Relaxed structures: Sn4S6SeTe

In Sn4S6SeTe, one Sn atom in 16 (site 4 of 4) was replaced by Al, Sb or Ta. All runs used one cell of 48 atoms, in which the atoms and the lattice relaxed.

Sn4S6SeTe (P3m1), relaxed in r2SCAN+D3(BJ)-ATM:
{"group": "P3m1", "cell": {"a": 3.732, "c": 24.528}, "sites": [["S", "1a", 0, 0, 0.003], ["S", "1a", 0, 0, 0.4942], ["S", "1b", "1/3", "2/3", 0.3769], ["S", "1b", "1/3", "2/3", 0.8855], ["S", "1c", "2/3", "1/3", 0.1261], ["S", "1c", "2/3", "1/3", 0.6176], ["Se", "1a", 0, 0, 0.2502], ["Sn", "1b", "1/3", "2/3", 0.1851], ["Sn", "1b", "1/3", "2/3", 0.6764], ["Sn", "1c", "2/3", "1/3", 0.4356], ["Sn", "1c", "2/3", "1/3", 0.9446], ["Te", "1a", 0, 0, 0.7547]]}

Sn4S6SeTe (P3m1), relaxed in HSE06+D3(BJ):
{"group": "P3m1", "cell": {"a": 3.687, "c": 23.436}, "sites": [["S", "1a", 0, 0, 0.0047], ["S", "1a", 0, 0, 0.4965], ["S", "1b", "1/3", "2/3", 0.3746], ["S", "1b", "1/3", "2/3", 0.8825], ["S", "1c", "2/3", "1/3", 0.1238], ["S", "1c", "2/3", "1/3", 0.6156], ["Se", "1a", 0, 0, 0.2528], ["Sn", "1b", "1/3", "2/3", 0.185], ["Sn", "1b", "1/3", "2/3", 0.6767], ["Sn", "1c", "2/3", "1/3", 0.4356], ["Sn", "1c", "2/3", "1/3", 0.9441], ["Te", "1a", 0, 0, 0.758]]}

Al substituting for Sn (site 4 of 4) in Sn4S6SeTe (P3m1), 1 in 16, relaxed in r2SCAN+D3(BJ):
{"group": "P3m1", "cell": {"a": 7.424, "c": 24.017}, "sites": [["Al", "1a", 0, 0, 0.5612], ["S", "1a", 0, 0, 0.3907], ["S", "1a", 0, 0, 0.8725], ["S", "1b", "1/3", "2/3", 0.1158], ["S", "1b", "1/3", "2/3", 0.6212], ["S", "1c", "2/3", "1/3", 0.5008], ["S", "1c", "2/3", "1/3", 0.9954], ["S", "3d", 0, 0.5, 0.8726], ["S", "3d", 0.0008, 0.5004, 0.3906], ["S", "3d", 0.1614, 0.3228, 0.5035], ["S", "3d", 0.1667, 0.3334, 0.9954], ["S", "3d", 0.3215, 0.1607, 0.6179], ["S", "3d", 0.3333, 0.1667, 0.1158], ["Se", "1c", "2/3", "1/3", 0.7452], ["Se", "3d", 0.1666, 0.3332, 0.7453], ["Sn", "1a", 0, 0, 0.0549], ["Sn", "1b", "1/3", "2/3", 0.3311], ["Sn", "1b", "1/3", "2/3", 0.8116], ["Sn", "3d", 0, 0.5, 0.0549], ["Sn", "3d", 0.3333, 0.1666, 0.3314], ["Sn", "3d", 0.3335, 0.1668, 0.8116], ["Sn", "3d", 0.5, 0.0001, 0.5616], ["Te", "1c", "2/3", "1/3", 0.2496], ["Te", "3d", 0.1665, 0.333, 0.2494]]}

Al substituting for Sn (site 4 of 4) in Sn4S6SeTe (P3m1), 1 in 16, relaxed in rVV10:
{"group": "P3m1", "cell": {"a": 7.58, "c": 23.782}, "sites": [["Al", "1a", 0, 0, 0.5631], ["S", "1a", 0, 0, 0.392], ["S", "1a", 0, 0, 0.8749], ["S", "1b", "1/3", "2/3", 0.1173], ["S", "1b", "1/3", "2/3", 0.6249], ["S", "1c", "2/3", "1/3", 0.5009], ["S", "1c", "2/3", "1/3", 0.9926], ["S", "3d", 0, 0.5, 0.8751], ["S", "3d", 0.0009, 0.5005, 0.392], ["S", "3d", 0.1603, 0.3207, 0.5039], ["S", "3d", 0.1666, 0.3333, 0.9926], ["S", "3d", 0.3196, 0.1598, 0.6215], ["S", "3d", 0.3333, 0.1667, 0.1173], ["Se", "1c", "2/3", "1/3", 0.7433], ["Se", "3d", 0.1666, 0.3332, 0.7434], ["Sn", "1a", 0, 0, 0.0541], ["Sn", "1b", "1/3", "2/3", 0.3306], ["Sn", "1b", "1/3", "2/3", 0.8123], ["Sn", "3d", 0, 0.5, 0.0541], ["Sn", "3d", 0.3333, 0.1667, 0.331], ["Sn", "3d", 0.3337, 0.1669, 0.8122], ["Sn", "3d", 0.5, 0.0001, 0.5635], ["Te", "1c", "2/3", "1/3", 0.2437], ["Te", "3d", 0.1664, 0.3327, 0.2434]]}

Al substituting for Sn (site 4 of 4) in Sn4S6SeTe (P3m1), 1 in 16, relaxed in r2SCAN+D3(BJ)-ATM:
{"group": "P3m1", "cell": {"a": 7.432, "c": 24.16}, "sites": [["Al", "1a", 0, 0, 0.5608], ["S", "1a", 0, 0, 0.3905], ["S", "1a", 0, 0, 0.8721], ["S", "1b", "1/3", "2/3", 0.1156], ["S", "1b", "1/3", "2/3", 0.6204], ["S", "1c", "2/3", "1/3", 0.5007], ["S", "1c", "2/3", "1/3", 0.9959], ["S", "3d", 0, 0.5, 0.8722], ["S", "3d", 0.0007, 0.5004, 0.3905], ["S", "3d", 0.1614, 0.3228, 0.5034], ["S", "3d", 0.1667, 0.3333, 0.9959], ["S", "3d", 0.3215, 0.1607, 0.6172], ["S", "3d", 0.3334, 0.1667, 0.1156], ["Se", "1c", "2/3", "1/3", 0.7456], ["Se", "3d", 0.1666, 0.3332, 0.7457], ["Sn", "1a", 0, 0, 0.0551], ["Sn", "1b", "1/3", "2/3", 0.3313], ["Sn", "1b", "1/3", "2/3", 0.8116], ["Sn", "3d", 0, 0.5, 0.0551], ["Sn", "3d", 0.3333, 0.1666, 0.3316], ["Sn", "3d", 0.3335, 0.1668, 0.8116], ["Sn", "3d", 0.5, 0.0001, 0.5612], ["Te", "1c", "2/3", "1/3", 0.2502], ["Te", "3d", 0.1665, 0.333, 0.2501]]}

Al substituting for Sn (site 4 of 4) in Sn4S6SeTe (P3m1), 1 in 16, relaxed in HSE06+D3(BJ):
{"group": "P3m1", "cell": {"a": 7.338, "c": 23.178}, "sites": [["Al", "1a", 0, 0, 0.5612], ["S", "1a", 0, 0, 0.3911], ["S", "1a", 0, 0, 0.8749], ["S", "1b", "1/3", "2/3", 0.1185], ["S", "1b", "1/3", "2/3", 0.6232], ["S", "1c", "2/3", "1/3", 0.499], ["S", "1c", "2/3", "1/3", 0.9944], ["S", "3d", 0.0008, 0.5004, 0.391], ["S", "3d", 0.1615, 0.323, 0.5018], ["S", "3d", 0.1667, 0.3333, 0.9944], ["S", "3d", 0.3215, 0.1607, 0.6199], ["S", "3d", 0.3334, 0.1667, 0.1185], ["S", "3d", 0.5, 0, 0.875], ["Se", "1c", "2/3", "1/3", 0.7436], ["Se", "3d", 0.1666, 0.3332, 0.7438], ["Sn", "1a", 0, 0, 0.0556], ["Sn", "1b", "1/3", "2/3", 0.3299], ["Sn", "1b", "1/3", "2/3", 0.8122], ["Sn", "3d", 0, 0.5, 0.0556], ["Sn", "3d", 0.3332, 0.1666, 0.3303], ["Sn", "3d", 0.3336, 0.1668, 0.8121], ["Sn", "3d", 0.5, 0.0001, 0.5618], ["Te", "1c", "2/3", "1/3", 0.2462], ["Te", "3d", 0.1666, 0.3331, 0.246]]}

Sb substituting for Sn (site 4 of 4) in Sn4S6SeTe (P3m1), 1 in 16, relaxed in r2SCAN+D3(BJ):
{"group": "P3m1", "cell": {"a": 7.468, "c": 24.347}, "sites": [["S", "1a", 0, 0, 0.3829], ["S", "1a", 0, 0, 0.8746], ["S", "1b", "1/3", "2/3", 0.1147], ["S", "1b", "1/3", "2/3", 0.6233], ["S", "1c", "2/3", "1/3", 0.5049], ["S", "1c", "2/3", "1/3", 0.9965], ["S", "3d", 0.0004, 0.5002, 0.8746], ["S", "3d", 0.1667, 0.3333, 0.9965], ["S", "3d", 0.1718, 0.3437, 0.504], ["S", "3d", 0.3333, 0.1667, 0.1147], ["S", "3d", 0.3431, 0.1716, 0.6241], ["S", "3d", 0.5001, 0.0003, 0.3829], ["Sb", "1a", 0, 0, 0.564], ["Se", "1c", "2/3", "1/3", 0.75], ["Se", "3d", 0.1666, 0.3331, 0.7497], ["Sn", "1a", 0, 0, 0.0552], ["Sn", "1b", "1/3", "2/3", 0.324], ["Sn", "1b", "1/3", "2/3", 0.8151], ["Sn", "3d", 0, 0.5, 0.0552], ["Sn", "3d", 0.0001, 0.5, 0.5641], ["Sn", "3d", 0.3334, 0.1667, 0.8153], ["Sn", "3d", 0.3334, 0.1667, 0.3238], ["Te", "1c", "2/3", "1/3", 0.2449], ["Te", "3d", 0.1668, 0.3335, 0.245]]}

Sb substituting for Sn (site 4 of 4) in Sn4S6SeTe (P3m1), 1 in 16, relaxed in rVV10:
{"group": "P3m1", "cell": {"a": 7.632, "c": 23.939}, "sites": [["S", "1a", 0, 0, 0.3863], ["S", "1a", 0, 0, 0.8771], ["S", "1b", "1/3", "2/3", 0.1168], ["S", "1b", "1/3", "2/3", 0.6261], ["S", "1c", "2/3", "1/3", 0.5028], ["S", "1c", "2/3", "1/3", 0.9935], ["S", "3d", 0.0008, 0.5004, 0.8771], ["S", "3d", 0.1666, 0.3332, 0.9936], ["S", "3d", 0.1724, 0.3448, 0.5019], ["S", "3d", 0.3334, 0.1667, 0.1168], ["S", "3d", 0.3438, 0.1719, 0.627], ["S", "3d", 0.5001, 0.0002, 0.3862], ["Sb", "1a", 0, 0, 0.5646], ["Se", "1c", "2/3", "1/3", 0.7473], ["Se", "3d", 0.1665, 0.3329, 0.7469], ["Sn", "1a", 0, 0, 0.0545], ["Sn", "1b", "1/3", "2/3", 0.3254], ["Sn", "1b", "1/3", "2/3", 0.815], ["Sn", "3d", 0, 0.5, 0.0545], ["Sn", "3d", 0.0002, 0.5001, 0.5646], ["Sn", "3d", 0.3334, 0.1667, 0.3252], ["Sn", "3d", 0.3334, 0.1667, 0.8154], ["Te", "1c", "2/3", "1/3", 0.2405], ["Te", "3d", 0.1668, 0.3336, 0.2408]]}

Sb substituting for Sn (site 4 of 4) in Sn4S6SeTe (P3m1), 1 in 16, relaxed in r2SCAN+D3(BJ)-ATM:
{"group": "P3m1", "cell": {"a": 7.475, "c": 24.53}, "sites": [["S", "1a", 0, 0, 0.3824], ["S", "1a", 0, 0, 0.8742], ["S", "1b", "1/3", "2/3", 0.1143], ["S", "1b", "1/3", "2/3", 0.6229], ["S", "1c", "2/3", "1/3", 0.5053], ["S", "1c", "2/3", "1/3", 0.997], ["S", "3d", 0.0004, 0.5002, 0.8742], ["S", "3d", 0.1667, 0.3333, 0.997], ["S", "3d", 0.1719, 0.3439, 0.5045], ["S", "3d", 0.3333, 0.1667, 0.1143], ["S", "3d", 0.343, 0.1715, 0.6237], ["S", "3d", 0.5001, 0.0002, 0.3823], ["Sb", "1a", 0, 0, 0.564], ["Se", "1c", "2/3", "1/3", 0.7504], ["Se", "3d", 0.1666, 0.3332, 0.7502], ["Sn", "1a", 0, 0, 0.0552], ["Sn", "1b", "1/3", "2/3", 0.3239], ["Sn", "1b", "1/3", "2/3", 0.815], ["Sn", "3d", 0, 0.5, 0.0552], ["Sn", "3d", 0.0001, 0.5, 0.5641], ["Sn", "3d", 0.3334, 0.1667, 0.3237], ["Sn", "3d", 0.3334, 0.1667, 0.8152], ["Te", "1c", "2/3", "1/3", 0.2454], ["Te", "3d", 0.1667, 0.3335, 0.2455]]}

Sb substituting for Sn (site 4 of 4) in Sn4S6SeTe (P3m1), 1 in 16, relaxed in HSE06+D3(BJ):
{"group": "P3m1", "cell": {"a": 7.383, "c": 23.438}, "sites": [["S", "1a", 0, 0, 0.3844], ["S", "1a", 0, 0, 0.8766], ["S", "1b", "1/3", "2/3", 0.1174], ["S", "1b", "1/3", "2/3", 0.6249], ["S", "1c", "2/3", "1/3", 0.5027], ["S", "1c", "2/3", "1/3", 0.9954], ["S", "3d", 0.0006, 0.5003, 0.8766], ["S", "3d", 0.1666, 0.3333, 0.9955], ["S", "3d", 0.1721, 0.3442, 0.5017], ["S", "3d", 0.3334, 0.1667, 0.1174], ["S", "3d", 0.3431, 0.1715, 0.6258], ["S", "3d", 0.5002, 0.0005, 0.3845], ["Sb", "1a", 0, 0, 0.5637], ["Se", "1c", "2/3", "1/3", 0.7478], ["Se", "3d", 0.1665, 0.333, 0.7475], ["Sn", "1a", 0, 0, 0.0559], ["Sn", "1b", "1/3", "2/3", 0.3239], ["Sn", "1b", "1/3", "2/3", 0.815], ["Sn", "3d", 0, 0.5, 0.0559], ["Sn", "3d", 0.0001, 0.5001, 0.5638], ["Sn", "3d", 0.3334, 0.1667, 0.8153], ["Sn", "3d", 0.3335, 0.1667, 0.3236], ["Te", "1c", "2/3", "1/3", 0.2422], ["Te", "3d", 0.1668, 0.3335, 0.2424]]}

Ta substituting for Sn (site 4 of 4) in Sn4S6SeTe (P3m1), 1 in 16, relaxed in r2SCAN+D3(BJ):
{"group": "P3m1", "cell": {"a": 7.457, "c": 24.259}, "sites": [["S", "1a", 0, 0, 0.3841], ["S", "1a", 0, 0, 0.8735], ["S", "1b", "1/3", "2/3", 0.1148], ["S", "1b", "1/3", "2/3", 0.6236], ["S", "1c", "2/3", "1/3", 0.5044], ["S", "1c", "2/3", "1/3", 0.996], ["S", "3d", 0, 0.5, 0.3844], ["S", "3d", 0.1563, 0.3126, 0.5071], ["S", "3d", 0.1666, 0.3333, 0.996], ["S", "3d", 0.3222, 0.1611, 0.6225], ["S", "3d", 0.3333, 0.1667, 0.1148], ["S", "3d", 0.5, 0, 0.8735], ["Se", "1c", "2/3", "1/3", 0.7479], ["Se", "3d", 0.1667, 0.3334, 0.748], ["Sn", "1a", 0, 0, 0.055], ["Sn", "1b", "1/3", "2/3", 0.3251], ["Sn", "1b", "1/3", "2/3", 0.8138], ["Sn", "3d", 0, 0.5, 0.0549], ["Sn", "3d", 0.0048, 0.5024, 0.5621], ["Sn", "3d", 0.3332, 0.1666, 0.3251], ["Sn", "3d", 0.3334, 0.1667, 0.8138], ["Ta", "1a", 0, 0, 0.5721], ["Te", "1c", "2/3", "1/3", 0.2459], ["Te", "3d", 0.1667, 0.3334, 0.2457]]}

Ta substituting for Sn (site 4 of 4) in Sn4S6SeTe (P3m1), 1 in 16, relaxed in rVV10:
{"group": "P3m1", "cell": {"a": 7.617, "c": 23.93}, "sites": [["S", "1a", 0, 0, 0.3869], ["S", "1a", 0, 0, 0.8762], ["S", "1b", "1/3", "2/3", 0.1166], ["S", "1b", "1/3", "2/3", 0.6263], ["S", "1c", "2/3", "1/3", 0.5019], ["S", "1c", "2/3", "1/3", 0.9932], ["S", "3d", 0.1536, 0.3071, 0.5055], ["S", "3d", 0.1666, 0.3333, 0.9932], ["S", "3d", 0.3183, 0.1592, 0.6249], ["S", "3d", 0.3334, 0.1667, 0.1167], ["S", "3d", 0.5001, 0.0003, 0.8763], ["S", "3d", 0.5002, 0.0005, 0.3874], ["Se", "1c", "2/3", "1/3", 0.7457], ["Se", "3d", 0.167, 0.3341, 0.746], ["Sn", "1a", 0, 0, 0.0542], ["Sn", "1b", "1/3", "2/3", 0.3266], ["Sn", "1b", "1/3", "2/3", 0.8146], ["Sn", "3d", 0.0067, 0.5034, 0.5613], ["Sn", "3d", 0.3332, 0.1666, 0.3262], ["Sn", "3d", 0.3335, 0.1667, 0.8143], ["Sn", "3d", 0.5, 0, 0.0542], ["Ta", "1a", 0, 0, 0.5752], ["Te", "1c", "2/3", "1/3", 0.2414], ["Te", "3d", 0.1671, 0.3341, 0.2412]]}

Ta substituting for Sn (site 4 of 4) in Sn4S6SeTe (P3m1), 1 in 16, relaxed in r2SCAN+D3(BJ)-ATM:
{"group": "P3m1", "cell": {"a": 7.464, "c": 24.438}, "sites": [["S", "1a", 0, 0, 0.3836], ["S", "1a", 0, 0, 0.873], ["S", "1b", "1/3", "2/3", 0.1144], ["S", "1b", "1/3", "2/3", 0.6233], ["S", "1c", "2/3", "1/3", 0.5049], ["S", "1c", "2/3", "1/3", 0.9965], ["S", "3d", 0, 0.5, 0.873], ["S", "3d", 0.1563, 0.3125, 0.5075], ["S", "3d", 0.1666, 0.3333, 0.9965], ["S", "3d", 0.3221, 0.1611, 0.6221], ["S", "3d", 0.3333, 0.1667, 0.1144], ["S", "3d", 0.5, 0, 0.3839], ["Se", "1c", "2/3", "1/3", 0.7484], ["Se", "3d", 0.1667, 0.3334, 0.7485], ["Sn", "1a", 0, 0, 0.055], ["Sn", "1b", "1/3", "2/3", 0.325], ["Sn", "1b", "1/3", "2/3", 0.8137], ["Sn", "3d", 0, 0.5, 0.055], ["Sn", "3d", 0.0049, 0.5024, 0.5621], ["Sn", "3d", 0.3332, 0.1666, 0.325], ["Sn", "3d", 0.3334, 0.1667, 0.8137], ["Ta", "1a", 0, 0, 0.5722], ["Te", "1c", "2/3", "1/3", 0.2463], ["Te", "3d", 0.1667, 0.3334, 0.2462]]}

Ta substituting for Sn (site 4 of 4) in Sn4S6SeTe (P3m1), 1 in 16, relaxed in HSE06+D3(BJ):
{"group": "P3m1", "cell": {"a": 7.371, "c": 23.362}, "sites": [["S", "1a", 0, 0, 0.3854], ["S", "1a", 0, 0, 0.8755], ["S", "1b", "1/3", "2/3", 0.1175], ["S", "1b", "1/3", "2/3", 0.6254], ["S", "1c", "2/3", "1/3", 0.5022], ["S", "1c", "2/3", "1/3", 0.995], ["S", "3d", 0.0001, 0.5, 0.3858], ["S", "3d", 0.1567, 0.3135, 0.5048], ["S", "3d", 0.1666, 0.3332, 0.995], ["S", "3d", 0.3234, 0.1617, 0.6244], ["S", "3d", 0.3334, 0.1667, 0.1175], ["S", "3d", 0.5, 0.0001, 0.8755], ["Se", "1c", "2/3", "1/3", 0.7458], ["Se", "3d", 0.1668, 0.3335, 0.7459], ["Sn", "1a", 0, 0, 0.0558], ["Sn", "1b", "1/3", "2/3", 0.3247], ["Sn", "1b", "1/3", "2/3", 0.8139], ["Sn", "3d", 0, 0.5, 0.0557], ["Sn", "3d", 0.0042, 0.5021, 0.562], ["Sn", "3d", 0.3333, 0.1666, 0.3247], ["Sn", "3d", 0.3334, 0.1667, 0.8138], ["Ta", "1a", 0, 0, 0.5714], ["Te", "1c", "2/3", "1/3", 0.2431], ["Te", "3d", 0.1668, 0.3335, 0.243]]}
